Relaxed structures from a DFT study of interstitial Fe in MgO (Fm-3m)

They can include metastable forms and reference structures, such as a clean host or a free molecule. Learned potentials proposed many of the starting structures, and made any amorphous part.

A periodic cell (FeMg39O39, charge +2, atomic moments summing to 3.8 μB), relaxed in r2SCAN:
79
Lattice="-6.306 4.204 6.306 -6.306 -6.306 4.204 6.306 4.204 6.306" pbc="T T T"
Mg -1.972 -0.154 1.974
O -2.102 -2.129 2.113
O 0.024 -0.022 2.104
Fe -3.147 1.641 3.158
Mg -4.207 -4.226 4.187
O -4.201 -2.124 4.204
Mg -2.116 -2.126 4.204
Mg 0.051 -0.014 4.195
O -2.13 0.106 4.169
O 0.145 2.099 4.229
Mg 2.147 2.087 4.211
Mg -4.34 -0.15 4.324
O -4.39 2.105 4.363
Mg -1.658 2.251 4.633
Mg -6.215 -4.219 6.276
O -4.186 -4.218 6.295
O -6.284 -2.116 6.302
Mg -4.193 -2.131 6.319
O -2.122 -2.081 6.282
Mg -6.339 -0.007 6.313
O -4.213 -0.009 6.318
Mg -2.115 -0.002 6.348
O -0.003 0.013 6.294
O -6.342 2.09 6.328
O 2.141 2.105 6.35
O -4.201 4.187 6.307
O 0.003 4.191 6.31
O 4.207 4.189 6.285
Mg -4.236 2.1 6.38
O -2.073 2.101 6.434
Mg 0.133 2.092 6.434
Mg -2.132 4.232 6.377
O -8.397 -2.177 8.411
Mg -6.227 -2.073 8.378
O -4.181 -2.108 8.396
Mg -2.106 -2.109 8.4
Mg -8.434 -0.029 8.38
O -6.335 -0.021 8.379
Mg -4.199 -0.007 8.372
O -2.088 -0.01 8.399
Mg 0.011 -0.018 8.409
Mg -6.293 2.07 8.402
O -4.212 2.095 8.409
Mg -2.095 2.094 8.439
O 0.043 2.108 8.443
Mg 2.127 2.063 8.434
Mg -4.2 4.195 8.407
O -2.119 4.194 8.426
Mg -0.055 4.19 8.431
O 2.135 4.312 8.447
Mg -6.433 -0.019 10.39
O -4.237 -0.008 10.382
Mg -2.073 -0.017 10.428
Mg -4.197 2.134 10.444
Mg -4.183 -2.115 10.464
O -8.442 -0.017 10.478
O 0.03 -0.021 10.48
O -6.326 2.09 10.51
O -2.112 2.079 10.499
Mg -0.02 2.059 10.516
O -4.194 4.185 10.518
Mg -2.114 4.185 10.51
O -0.033 4.185 10.516
O -2.122 6.294 10.513
Mg -0.096 6.301 10.532
Mg -4.642 0.14 12.191
O -1.923 0 12.44
Mg -8.455 -0.004 12.61
O -6.451 -0.005 12.58
O -4.221 2.029 12.594
Mg -6.383 2.149 12.614
Mg -2.073 2.099 12.58
Mg -4.199 4.177 12.605
O -2.121 4.169 12.61
Mg -2.105 6.271 12.599
O -6.323 2.09 14.69
Mg -4.234 2.102 14.728
O -4.201 4.171 14.69
Mg -6.287 2.089 16.788

A periodic cell (FeMg39O39, charge +4, atomic moments summing to 3.8 μB), relaxed in r2SCAN:
79
Lattice="-6.306 4.204 6.306 -6.306 -6.306 4.204 6.306 4.204 6.306" pbc="T T T"
Mg -1.782 -0.303 1.839
O -2.082 -2.164 2.097
O 0.081 -0.021 2.09
Fe -3.148 1.05 3.156
O -2.068 -0.014 4.146
O -4.239 2.121 4.137
Mg -4.211 -4.225 4.206
O -4.223 -2.171 4.217
Mg -2.102 -2.171 4.206
Mg 0.079 0.003 4.204
O 0.082 2.12 4.211
Mg 2.131 2.1 4.205
Mg -4.533 -0.311 4.457
Mg -1.778 2.406 4.463
Mg -6.226 -4.211 6.301
O -4.192 -4.218 6.302
O -6.306 -2.109 6.305
O -2.126 -2.069 6.283
O -4.213 0.004 6.323
O -0.021 0.032 6.289
O -6.302 2.104 6.293
O -2.096 2.112 6.33
O 2.118 2.118 6.336
O 0.006 4.2 6.314
Mg -4.19 -2.162 6.359
Mg -6.371 0.014 6.354
Mg -2.109 0.016 6.368
Mg -4.204 2.106 6.356
Mg 0.069 2.106 6.378
O -4.181 -2.098 8.41
Mg -2.097 -2.104 8.395
O -8.388 -2.041 8.408
Mg -6.224 -2.036 8.391
Mg -8.417 -0.001 8.405
O -6.297 -0.001 8.405
Mg -4.19 -0.001 8.405
O -2.096 -0.001 8.405
Mg -0.007 -0.002 8.405
Mg -6.226 2.035 8.42
Mg 2.101 2.032 8.424
O -4.182 2.095 8.4
Mg -2.098 2.101 8.415
O 0.006 2.105 8.436
Mg -4.176 4.202 8.401
O -2.117 4.198 8.414
Mg -0.082 4.195 8.413
O 2.071 4.185 8.472
Mg -2.111 -0.019 10.442
O -10.494 -2.121 10.476
Mg -4.203 -2.109 10.455
O -2.095 -2.115 10.48
O -8.425 -0.006 10.504
Mg -6.372 -0.016 10.456
O -4.214 -0.007 10.487
O -0.023 -0.035 10.522
Mg -0.084 2.014 10.516
O -6.304 2.106 10.506
O -2.125 2.065 10.527
Mg -4.187 2.158 10.452
O -4.192 4.215 10.508
Mg -2.131 4.197 10.505
O -0.085 4.191 10.52
O -2.117 6.309 10.499
Mg -0.082 6.312 10.5
Mg -8.424 -2.048 10.564
Mg -4.529 0.303 12.354
Mg -8.436 0.004 12.611
O -6.389 0.01 12.596
Mg -6.39 2.185 12.601
O -4.225 2.167 12.593
Mg -2.104 2.168 12.605
Mg -4.209 4.222 12.604
O -2.118 4.207 12.612
Mg -2.119 6.251 12.553
O -2.07 0.008 12.666
O -6.3 2.097 14.681
Mg -4.205 2.168 14.694
O -4.221 4.202 14.711
Mg -6.238 2.096 16.739

A periodic cell (FeMg39O39, atomic moments summing to 2 μB), relaxed in r2SCAN:
79
Lattice="-6.306 4.204 6.306 -6.306 -6.306 4.204 6.306 4.204 6.306" pbc="T T T"
O -2.106 -2.133 2.111
Mg -2.062 -0.074 2.061
O 0.034 -0.036 2.098
Fe -3.288 1.777 3.251
Mg -4.203 -4.224 4.18
O -4.206 -2.134 4.215
Mg -2.098 -2.116 4.206
O -2.024 -0.068 4.237
Mg 0.023 -0.018 4.193
O 0.138 2.11 4.23
Mg 2.142 2.088 4.204
Mg -4.278 -0.121 4.269
O -4.509 2.089 4.499
Mg -1.703 2.3 4.541
Mg -6.244 -4.239 6.277
O -4.184 -4.215 6.295
O -6.296 -2.129 6.308
Mg -4.199 -2.132 6.314
O -2.12 -2.106 6.309
Mg -6.334 -0.013 6.303
O -4.204 -0.035 6.328
Mg -2.104 0.001 6.303
O -0.003 0.025 6.305
O 2.129 2.069 6.309
O -4.188 4.205 6.318
O 0.015 4.197 6.306
Mg 2.125 4.179 6.3
O 4.21 4.168 6.272
O -6.374 2.085 6.36
Mg -4.228 2.095 6.387
O -2.053 2.115 6.408
Mg 0.102 2.092 6.404
O 2.08 4.107 8.348
Mg -6.227 -2.054 8.39
O -4.181 -2.113 8.403
Mg -2.106 -2.109 8.403
Mg -8.419 -0.009 8.381
O -6.299 0.003 8.378
Mg -4.189 -0.008 8.375
O -2.091 -0.012 8.392
Mg 0.014 -0.024 8.404
Mg -6.314 2.086 8.403
O -4.196 2.102 8.399
Mg -2.078 2.089 8.429
O 0.016 2.076 8.437
Mg 2.116 2.065 8.419
Mg -4.196 4.207 8.395
O -2.099 4.197 8.421
Mg 0.01 4.189 8.421
O -8.304 -2.028 8.481
Mg -6.405 -0.018 10.401
O -4.232 -0.004 10.374
Mg -4.196 2.166 10.423
O -8.432 0.007 10.502
Mg -2.081 -0.04 10.457
O 0.033 -0.027 10.474
O -6.299 2.068 10.495
O -2.114 2.066 10.503
Mg -0.02 2.057 10.521
O -4.195 4.21 10.476
Mg -2.109 4.169 10.516
O -0.038 4.158 10.513
O -2.117 6.285 10.507
Mg -0.096 6.291 10.526
Mg -8.411 -2.062 10.566
Mg -4.573 0.256 12.198
O -1.911 -0.108 12.435
O -4.297 2.196 12.496
Mg -8.433 -0.003 12.607
O -6.42 0.005 12.56
Mg -2.135 2 12.64
Mg -6.381 2.17 12.608
Mg -4.2 4.199 12.592
O -2.115 4.166 12.604
Mg -2.111 6.279 12.617
Mg 0.012 8.381 12.594
Mg -4.197 2.03 14.695
O -6.332 2.1 14.69
O -4.196 4.164 14.696

A periodic cell (FeMg39O39, charge -2), relaxed in r2SCAN:
79
Lattice="-6.306 4.204 6.306 -6.306 -6.306 4.204 6.306 4.204 6.306" pbc="T T T"
O -2.117 -2.134 2.094
Mg -2.076 -0.032 2.063
O 0.051 -0.044 2.1
Fe -3.051 1.795 3.263
Mg -4.212 -4.244 4.153
O -4.229 -2.14 4.215
Mg -2.128 -2.127 4.197
O -2.075 -0.17 4.235
Mg -4.252 -0.039 4.224
Mg -0.036 0.007 4.193
Mg 2.14 2.089 4.21
O 0.169 2.134 4.288
O -4.583 1.917 4.463
Mg -1.678 2.501 4.619
O 4.188 4.139 6.231
Mg -6.267 -4.239 6.307
O -4.201 -4.215 6.293
O -6.277 -2.127 6.317
Mg -4.201 -2.118 6.293
O -2.128 -2.118 6.324
Mg -6.337 -0.018 6.289
O -4.2 -0.048 6.339
Mg -2.118 0.024 6.264
O -0.036 0.043 6.308
Mg -4.198 2.081 6.322
O 2.133 2.065 6.316
O -4.188 4.183 6.319
O 0.037 4.202 6.345
Mg 2.117 4.191 6.324
O -6.396 2.09 6.36
Mg 0.11 2.095 6.423
O -2.013 2.145 6.471
O -4.172 -2.103 8.406
Mg -2.108 -2.111 8.389
Mg -6.193 -2.006 8.396
Mg -8.42 0.017 8.375
O -6.264 0.048 8.376
Mg -4.192 0.012 8.371
O -2.101 -0.016 8.381
Mg 0.036 -0.048 8.388
Mg -6.318 2.102 8.391
O -4.188 2.105 8.387
Mg -2.075 2.095 8.442
O 0.016 2.064 8.445
Mg 2.111 2.072 8.435
O 2.046 4.082 8.359
Mg -4.203 4.198 8.398
O -2.106 4.214 8.437
Mg 0.012 4.188 8.437
O -8.163 -1.869 8.632
Mg -6.381 -0.003 10.429
O -4.256 -0.001 10.393
Mg -2.088 -0.041 10.405
O 0.067 -0.036 10.424
Mg -4.235 2.151 10.434
O -8.443 0.045 10.545
Mg -0.028 2.046 10.532
O -6.344 2.072 10.457
O -2.135 2.066 10.475
Mg -2.125 4.14 10.537
O -0.082 4.118 10.511
O -4.203 4.227 10.46
O -2.131 6.276 10.503
Mg -0.12 6.276 10.521
Mg -8.41 -2.009 10.61
O -1.828 -0.172 12.256
Mg -4.508 0.221 12.316
O -4.417 2.264 12.405
Mg -8.446 0.006 12.618
O -6.429 0.001 12.557
Mg -6.389 2.161 12.584
Mg -4.207 4.191 12.594
O -2.121 4.176 12.604
Mg -2.118 6.282 12.621
Mg 0.005 8.384 12.583
Mg -2.178 1.845 12.691
Mg -4.137 1.846 14.629
O -6.346 2.082 14.68
O -4.19 4.183 14.684

A periodic cell (FeMg39O39, charge -2, atomic moments summing to 1.6 μB), relaxed in r2SCAN:
79
Lattice="-6.306 4.204 6.306 -6.306 -6.306 4.204 6.306 4.204 6.306" pbc="T T T"
O -2.116 -2.125 2.094
Mg -2.093 -0.053 2.053
O 0.034 -0.039 2.095
Fe -3.056 1.828 3.263
Mg -4.209 -4.232 4.166
O -4.222 -2.134 4.209
Mg -2.117 -2.124 4.205
Mg -4.262 -0.06 4.211
O -2.07 -0.147 4.234
Mg -0.026 0.001 4.191
Mg 2.133 2.084 4.207
O 0.154 2.121 4.259
O -4.529 1.963 4.422
Mg -1.666 2.5 4.632
O 4.195 4.147 6.249
Mg -6.263 -4.237 6.295
O -4.196 -4.217 6.294
O -6.291 -2.124 6.316
Mg -4.201 -2.119 6.295
O -2.123 -2.115 6.32
Mg -6.335 -0.015 6.293
O -4.208 -0.038 6.329
Mg -2.115 0.01 6.277
O -0.022 0.025 6.305
O -6.374 2.085 6.348
Mg -4.212 2.084 6.328
O 2.131 2.063 6.312
O -4.188 4.188 6.311
O 0.016 4.197 6.323
Mg 2.112 4.178 6.301
Mg 0.108 2.082 6.419
O -2.042 2.126 6.457
O 2.027 4.089 8.339
O -4.175 -2.102 8.4
Mg -2.104 -2.112 8.393
Mg -6.201 -2.008 8.391
Mg -8.419 0.03 8.381
O -6.273 0.04 8.38
Mg -4.188 0.01 8.378
O -2.097 -0.02 8.386
Mg 0.025 -0.046 8.393
Mg -6.314 2.101 8.396
O -4.197 2.102 8.394
Mg -2.087 2.087 8.44
O 0.005 2.061 8.442
Mg 2.103 2.065 8.426
Mg -4.208 4.195 8.402
O -2.11 4.206 8.435
Mg -0.01 4.177 8.428
O -8.222 -1.884 8.579
Mg -6.382 0 10.428
O -4.243 -0.006 10.403
Mg -2.081 -0.042 10.42
O 0.054 -0.037 10.444
Mg -4.226 2.141 10.448
O -8.434 0.037 10.536
Mg -0.023 2.05 10.527
O -6.326 2.077 10.476
O -2.127 2.066 10.495
O -0.064 4.135 10.511
O -4.207 4.209 10.475
Mg -2.121 4.154 10.528
O -2.13 6.281 10.506
Mg -0.104 6.277 10.524
Mg -8.418 -2.01 10.605
O -1.869 -0.136 12.308
Mg -4.511 0.15 12.308
O -4.358 2.21 12.462
Mg -8.438 0.005 12.621
O -6.416 -0.004 12.568
Mg -6.374 2.151 12.592
Mg -4.209 4.184 12.591
O -2.122 4.165 12.603
Mg -2.114 6.276 12.612
Mg 0.009 8.382 12.587
Mg -2.158 1.932 12.676
Mg -4.143 1.939 14.651
O -6.326 2.079 14.685
O -4.196 4.17 14.687

A periodic cell (FeMg39O39, charge -1, atomic moments summing to 1 μB), relaxed in r2SCAN:
79
Lattice="-6.306 4.204 6.306 -6.306 -6.306 4.204 6.306 4.204 6.306" pbc="T T T"
O -2.101 -2.137 2.109
Mg -2.062 -0.053 2.1
O 0.053 -0.052 2.105
Mg -4.195 -4.236 4.164
O -4.204 -2.134 4.222
Mg -2.11 -2.123 4.212
Mg -4.216 -0.054 4.242
Mg 0.014 -0.013 4.202
O 0.115 2.107 4.248
Mg 2.132 2.097 4.214
O -2.022 -0.108 4.284
O -4.452 1.974 4.49
Mg -1.78 2.249 4.516
Mg -6.213 -4.237 6.28
O -4.18 -4.217 6.296
O -6.285 -2.126 6.314
Mg -4.201 -2.121 6.308
O -2.13 -2.112 6.33
Mg -6.331 -0.023 6.296
O -4.205 -0.05 6.35
Mg -2.116 -0.002 6.321
O -0.028 0.049 6.32
O 2.125 2.076 6.31
Mg -6.293 4.178 6.291
O -4.185 4.188 6.311
O 0.024 4.199 6.332
Mg 2.121 4.197 6.34
O 4.205 4.16 6.274
O -6.367 2.083 6.356
Mg -4.23 2.082 6.377
O -2.061 2.112 6.415
Mg 0.081 2.105 6.397
Mg -2.098 4.236 6.363
Mg -6.24 -2.069 8.402
O -4.186 -2.121 8.412
Mg -2.107 -2.12 8.415
Mg -8.419 -0.013 8.379
O -6.298 0.008 8.374
Mg -4.198 -0.013 8.382
O -2.094 -0.02 8.407
Mg 0.027 -0.033 8.407
Mg -6.316 2.085 8.402
O -4.193 2.101 8.396
Mg -2.076 2.087 8.434
O 0.006 2.067 8.438
Mg 2.113 2.054 8.431
O 2.068 4.04 8.381
Mg -4.191 4.2 8.39
O -2.102 4.194 8.422
Mg 0.026 4.194 8.435
O -8.259 -1.991 8.544
Fe 3.059 6.059 9.369
Mg -6.415 -0.025 10.398
O -4.26 0.006 10.365
Mg -4.203 2.19 10.414
O -8.44 0.012 10.513
Mg -2.092 -0.035 10.471
O 0.065 -0.033 10.454
O -6.317 2.064 10.486
O -2.12 2.076 10.497
Mg -0.011 2.059 10.527
O -0.041 4.149 10.515
O -4.194 4.237 10.462
Mg -2.103 4.171 10.524
O -2.114 6.284 10.515
Mg -0.054 6.279 10.515
Mg -4.631 0.375 12.188
O -1.799 -0.126 12.384
O -4.381 2.305 12.435
Mg -8.439 -0.006 12.617
O -6.455 0.011 12.555
Mg -6.407 2.201 12.614
Mg -4.209 4.23 12.597
O -2.118 4.165 12.606
Mg -2.106 6.282 12.621
Mg -2.161 1.949 12.657
Mg -4.159 1.953 14.645
O -6.324 2.084 14.694
O -4.189 4.17 14.692

A periodic cell (FeMg39O39, charge +1, atomic moments summing to 2.9 μB), relaxed in r2SCAN:
79
Lattice="-6.306 4.204 6.306 -6.306 -6.306 4.204 6.306 4.204 6.306" pbc="T T T"
Mg -2.029 -0.243 1.919
O -2.106 -2.172 2.088
O -0.012 -0.021 2.093
Fe -2.774 1.483 3.225
Mg -4.225 -4.218 4.184
O -4.226 -2.142 4.208
Mg -2.12 -2.141 4.218
O -2.143 -0.116 4.233
Mg -0.017 -0.008 4.197
O -4.353 2.053 4.242
O 0.12 2.123 4.244
Mg 2.126 2.087 4.207
Mg -4.335 -0.125 4.264
Mg -1.658 2.531 4.686
Mg -6.255 -4.206 6.279
O -4.205 -4.222 6.299
O -6.282 -2.09 6.31
Mg -4.197 -2.122 6.308
O -2.119 -2.11 6.313
Mg -6.329 0 6.303
O -4.22 -0.008 6.311
Mg -2.124 -0.01 6.319
O -0.016 0.005 6.299
O -6.333 2.093 6.31
Mg -4.228 2.088 6.319
O 2.129 2.083 6.324
O -4.203 4.185 6.299
O -0.035 4.177 6.287
Mg 2.094 4.184 6.288
O 4.197 4.171 6.265
O -2.092 2.115 6.435
Mg 0.117 2.067 6.423
O -4.184 -2.098 8.404
Mg -2.11 -2.112 8.397
O -8.384 -1.995 8.442
Mg -6.202 -2.009 8.372
Mg -8.429 0.005 8.391
O -6.302 0.011 8.395
Mg -4.194 0.008 8.393
O -2.106 -0.012 8.395
Mg -0.001 -0.026 8.402
Mg -6.285 2.071 8.405
O -4.216 2.097 8.406
Mg -2.11 2.099 8.433
O 0.003 2.082 8.431
Mg 2.094 2.063 8.428
Mg -4.221 4.189 8.415
O -2.122 4.212 8.426
Mg -0.038 4.173 8.42
O 2.049 4.161 8.394
Mg -2.095 -0.007 10.422
O -8.437 0.013 10.515
Mg -6.372 -0.001 10.454
O -4.245 -0.016 10.461
O 0.022 -0.029 10.467
O -6.32 2.088 10.506
Mg -4.214 2.113 10.484
O -2.121 2.108 10.473
Mg -0.031 2.059 10.513
O -4.219 4.19 10.508
Mg -2.122 4.184 10.497
O -0.045 4.175 10.512
O -2.122 6.29 10.506
Mg -0.062 6.289 10.511
Mg -8.452 -1.997 10.622
Mg -4.482 0.063 12.41
O -1.926 0.137 12.354
Mg -8.441 0.007 12.627
O -6.398 -0.012 12.578
Mg -6.355 2.125 12.605
O -4.228 2.072 12.597
Mg -2.093 2.126 12.581
Mg -4.212 4.175 12.602
O -2.119 4.184 12.593
Mg -2.11 6.248 12.569
O -6.322 2.084 14.692
Mg -4.216 2.073 14.699
O -4.215 4.18 14.694
Mg -6.292 2.09 16.779

A periodic cell (FeMg39O39, charge +3, atomic moments summing to 4.7 μB), relaxed in r2SCAN:
79
Lattice="-6.306 4.204 6.306 -6.306 -6.306 4.204 6.306 4.204 6.306" pbc="T T T"
Mg -0.071 -0.024 0.074
O -2.094 -2.129 2.099
Mg -2.105 -0.092 2.112
O -0.018 -0.018 2.13
O -4.19 -2.129 4.2
Mg -2.1 -2.145 4.203
Mg -4.205 -0.085 4.21
O -2.09 -0.078 4.215
Mg 0.073 -0.107 4.204
O -4.221 2.082 4.208
O 0.066 2.067 4.215
Mg 2.125 2.069 4.196
Mg -4.193 -4.174 4.263
Mg -1.794 1.784 4.493
Mg 2.115 4.118 6.239
Mg -6.235 -4.238 6.307
O -4.195 -4.233 6.314
O -6.243 -2.122 6.29
Mg -4.181 -2.125 6.308
O -2.112 -2.142 6.302
Mg -6.239 0.047 6.301
O -4.188 -0.001 6.288
O 0.002 -0.036 6.302
O -6.293 2.103 6.294
O 2.117 2.074 6.305
O -0.004 4.178 6.296
O 4.185 4.192 6.331
Mg -2.117 -0.094 6.364
Mg -4.204 2.086 6.368
O -2.089 2.074 6.352
Mg 0.071 2.085 6.363
O -4.217 4.189 6.354
Mg -2.103 4.185 6.362
O -8.4 -2.13 8.399
Mg -6.234 -2.124 8.4
O -4.195 -2.128 8.394
Mg -2.127 -2.136 8.411
Mg -8.412 0.036 8.392
O -6.324 -0.039 8.376
Mg -4.21 -0.03 8.387
O -2.118 -0.027 8.406
Mg -0.068 0.029 8.396
Mg -6.307 2.073 8.404
O -4.215 2.075 8.406
Mg -2.117 2.074 8.405
O 0.001 2.075 8.405
Mg 2.117 2.076 8.407
Mg -0.071 4.12 8.417
O 2.088 4.137 8.405
Mg -4.211 4.179 8.421
O -2.119 4.176 8.405
Mg -6.381 -0.03 10.427
Mg -2.101 -0.036 10.448
Mg -4.203 2.061 10.442
O -8.429 -0.043 10.479
O -4.217 -0.041 10.452
O -0.003 -0.029 10.514
O -6.291 2.044 10.518
O -2.09 2.075 10.46
Mg 0.067 2.065 10.45
O -4.185 4.147 10.523
Mg -2.114 4.238 10.45
O 0.004 4.184 10.509
O -2.113 6.289 10.508
Mg -0.074 6.283 10.514
Mg -4.512 -0.307 12.315
Mg -1.805 2.358 12.327
Mg -8.434 -0.023 12.604
O -6.373 -0.041 12.6
O -2.087 -0.027 12.612
Mg -6.379 2.069 12.604
O -4.212 2.059 12.612
Mg -4.206 4.233 12.601
O -2.093 4.227 12.597
Mg -2.098 6.294 12.606
Fe -3.152 1.01 13.664
O -6.372 2.087 14.719
O -4.218 4.221 14.71
Mg -4.505 2.356 14.996

A periodic cell (FeMg39O39, charge +2, atomic moments summing to 3.8 μB), relaxed in r2SCAN:
79
Lattice="-6.306 4.204 6.306 -6.306 -6.306 4.204 6.306 4.204 6.306" pbc="T T T"
Mg -2.018 -0.079 2.033
O -2.104 -2.109 2.132
O 0.029 -0.029 2.117
Fe -3.132 1.984 3.173
Mg -4.2 -4.235 4.19
O -4.179 -2.106 4.202
Mg -2.109 -2.131 4.209
Mg 0.074 -0.046 4.196
O -2.114 0.161 4.19
O 0.185 2.077 4.236
Mg 2.167 2.071 4.212
Mg -4.285 -0.079 4.283
O -4.423 2.076 4.399
Mg -1.597 2.105 4.691
Mg -6.201 -4.235 6.276
O -4.18 -4.23 6.293
O -6.277 -2.129 6.303
Mg -4.189 -2.128 6.31
O -2.116 -2.095 6.283
Mg -6.322 -0.016 6.306
O -4.207 -0.018 6.321
O 0.013 -0.008 6.299
O -6.351 2.076 6.342
Mg -6.299 4.176 6.303
O -4.201 4.171 6.315
O 0.003 4.172 6.309
O 4.209 4.179 6.295
Mg -2.115 -0.03 6.368
Mg -4.24 2.083 6.394
O 2.151 2.092 6.36
Mg -2.131 4.191 6.372
O -2.066 2.08 6.47
Mg 0.161 2.081 6.462
O -8.414 -2.297 8.392
Mg -6.229 -2.112 8.378
O -4.177 -2.125 8.393
Mg -2.103 -2.125 8.406
Mg -8.435 -0.031 8.378
O -6.351 -0.047 8.373
Mg -4.204 -0.025 8.369
O -2.082 -0.027 8.405
Mg 0.014 -0.029 8.415
Mg -6.307 2.073 8.405
O -4.217 2.076 8.416
Mg 2.141 2.071 8.445
Mg -4.194 4.174 8.413
O -2.117 4.177 8.43
Mg -0.061 4.169 8.442
O 2.126 4.35 8.438
Mg -2.093 2.076 8.456
O 0.058 2.096 8.453
Mg -6.448 -0.034 10.371
O -4.241 -0.028 10.362
Mg -2.062 -0.035 10.423
Mg -4.171 -2.135 10.456
O -8.447 -0.044 10.464
O 0.049 -0.031 10.477
O -6.321 2.071 10.516
Mg -4.188 2.089 10.454
O -2.095 2.064 10.501
Mg 0.014 2.058 10.518
O -4.181 4.152 10.532
Mg -2.109 4.17 10.514
O -0.027 4.174 10.519
O -2.118 6.278 10.524
Mg -0.102 6.284 10.541
Mg -4.675 -0.001 12.158
O -1.889 -0.028 12.41
Mg -8.462 -0.022 12.608
O -6.474 -0.024 12.576
O -4.202 1.929 12.614
Mg -6.372 2.107 12.62
Mg -2.042 2.099 12.554
O -2.118 4.147 12.62
Mg -4.188 4.165 12.609
Mg -2.1 6.274 12.625
O -6.326 2.078 14.698
O -4.192 4.151 14.688
Mg -4.263 2.101 14.76

A periodic cell (FeMg39O39, charge +1, atomic moments summing to 2.9 μB), relaxed in r2SCAN:
79
Lattice="-6.306 4.204 6.306 -6.306 -6.306 4.204 6.306 4.204 6.306" pbc="T T T"
O -2.129 -2.09 2.097
Mg -2.121 -0.029 2.112
O -0.009 -0.026 2.099
Mg -4.211 -4.194 4.189
O -4.223 -2.105 4.198
Mg -2.135 -2.1 4.197
Mg -4.225 -0.011 4.208
O -2.132 -0.022 4.227
Mg -0.058 -0.006 4.19
O -4.214 2.101 4.21
O -0.053 2.137 4.184
Mg 2.088 2.137 4.19
Mg -2.162 1.991 4.328
Mg -6.189 -4.331 6.276
O -4.188 -4.218 6.299
O -6.178 -2.119 6.324
Mg -4.181 -2.103 6.302
O -2.135 -2.101 6.313
Mg -6.264 0.026 6.298
O -4.213 0.009 6.307
Mg -2.151 -0.013 6.337
O -0.117 0.041 6.31
O -6.3 2.138 6.293
Mg -4.235 2.12 6.315
O -2.143 2.098 6.343
Mg -0.094 2.181 6.325
O 2.047 2.185 6.305
Mg -2.135 4.227 6.346
O -0.01 4.227 6.341
Mg 1.781 0.288 6.353
Mg -7.912 -2.605 6.777
O -4.194 -2.09 8.428
Mg -2.122 -2.089 8.425
Mg -8.419 0.009 8.399
O -6.311 -0.001 8.414
Mg -4.207 0 8.402
O -2.13 0.003 8.43
Mg -0.061 0.009 8.446
Mg -6.347 2.099 8.375
O -4.235 2.1 8.394
Mg -2.126 2.097 8.405
O -0.023 2.107 8.412
Mg 2.083 2.135 8.434
Mg -4.218 4.189 8.396
O -2.127 4.208 8.394
Mg -0.01 4.211 8.407
O 2.079 4.201 8.423
Mg -6.205 -2.058 8.531
O -8.368 -2.15 8.56
Mg -4.346 2.051 10.394
Mg -2.066 4.323 10.389
O -10.535 -2.082 10.504
Mg -4.205 -2.08 10.54
O -2.117 -2.087 10.518
Mg -0.016 -2.099 10.502
O -8.436 0.017 10.497
Mg -6.346 0.008 10.532
O -4.229 -0.005 10.508
Mg -2.13 0.006 10.529
O -0.017 0.009 10.528
O -6.367 2.102 10.49
O -2.144 2.128 10.467
Mg -0.018 2.111 10.516
O -0.005 4.207 10.499
O -4.288 4.261 10.49
O -2.124 6.342 10.494
Mg -0.009 6.329 10.509
Fe -2.969 2.961 12.197
O -2.095 -0.133 12.638
Mg -8.428 0.016 12.592
O -6.356 -0.016 12.622
Mg -4.241 -0.048 12.616
O -4.435 1.959 12.594
Mg -6.406 2.091 12.616
O -1.96 4.415 12.592
Mg -2.104 6.385 12.605
O -6.336 2.124 14.72
Mg -4.225 2.103 14.71
O -4.24 4.219 14.68

A periodic cell (FeMg39O39, atomic moments summing to 2 μB), relaxed in r2SCAN:
79
Lattice="-6.306 4.204 6.306 -6.306 -6.306 4.204 6.306 4.204 6.306" pbc="T T T"
O -2.081 -2.124 2.091
Mg -2.057 -0.022 2.111
O -0.005 0.001 2.101
Mg -4.202 -4.206 4.19
O -4.18 -2.101 4.199
Mg -2.089 -2.116 4.204
O -2.074 -0.032 4.202
Mg 0.001 -0.016 4.199
O -4.191 2.104 4.179
Mg -2.088 2.075 4.196
O 0.016 2.079 4.185
Mg 2.126 2.073 4.175
Mg -4.12 -0.012 4.276
O -2.16 2.03 6.212
Mg 0.042 2.062 6.231
Mg -6.296 -4.189 6.295
O -4.235 -4.182 6.286
O -6.301 -2.097 6.287
Mg -4.208 -2.118 6.286
O -2.101 -2.111 6.3
Mg -6.294 0.005 6.309
O -4.185 -0.022 6.345
Mg -2.085 -0.02 6.309
O 0.011 -0.032 6.292
O -6.302 2.114 6.323
Mg -4.204 2.095 6.3
O 2.146 2.081 6.276
Mg -6.303 4.196 6.31
Mg 2.119 4.172 6.288
O 4.216 4.172 6.31
Fe -1.037 3.11 8.2
O 0.25 1.872 8.341
O -2.305 4.386 8.321
O -4.207 -2.151 8.384
O -8.4 -2.122 8.386
Mg -6.31 -2.132 8.388
Mg -2.112 -2.147 8.403
Mg -4.306 -0.131 8.406
O -2.133 -0.139 8.432
Mg 0.03 -0.071 8.405
Mg -8.392 -0.022 8.39
O -6.326 -0.018 8.386
Mg -6.337 2.088 8.406
O -4.337 2.052 8.428
Mg 2.189 2.072 8.398
Mg -4.264 4.209 8.386
O 2.245 4.229 8.414
Mg 0.407 4.577 8.621
Mg -2.513 1.69 8.668
Mg -8.43 -2.1 10.438
O -6.237 -2.059 10.426
Mg -2.06 4.165 10.446
O -10.536 -2.114 10.484
O -8.398 0.008 10.483
Mg -6.311 -0.013 10.492
O -4.198 -0.013 10.511
O -0.003 -0.014 10.505
O -6.319 2.087 10.514
Mg -0.011 2.127 10.459
O -4.208 4.185 10.496
O -2.076 6.295 10.487
Mg -2.081 -0.088 10.582
O -2.214 1.985 10.629
Mg -4.281 2.11 10.584
O 0.127 4.306 10.616
Mg 0.015 6.364 10.574
Mg -8.42 0.043 12.584
O -2.063 -0.016 12.639
O -6.258 0.108 12.616
Mg -4.089 0.091 12.61
Mg -6.311 2.118 12.622
O -4.204 2.116 12.636
Mg -2.079 2.113 12.623
Mg -4.177 4.197 12.605
O -2.081 4.199 12.584
Mg -2.084 6.285 12.587
O -6.308 2.097 14.723
Mg -4.197 2.095 14.713
O -4.146 4.157 14.706
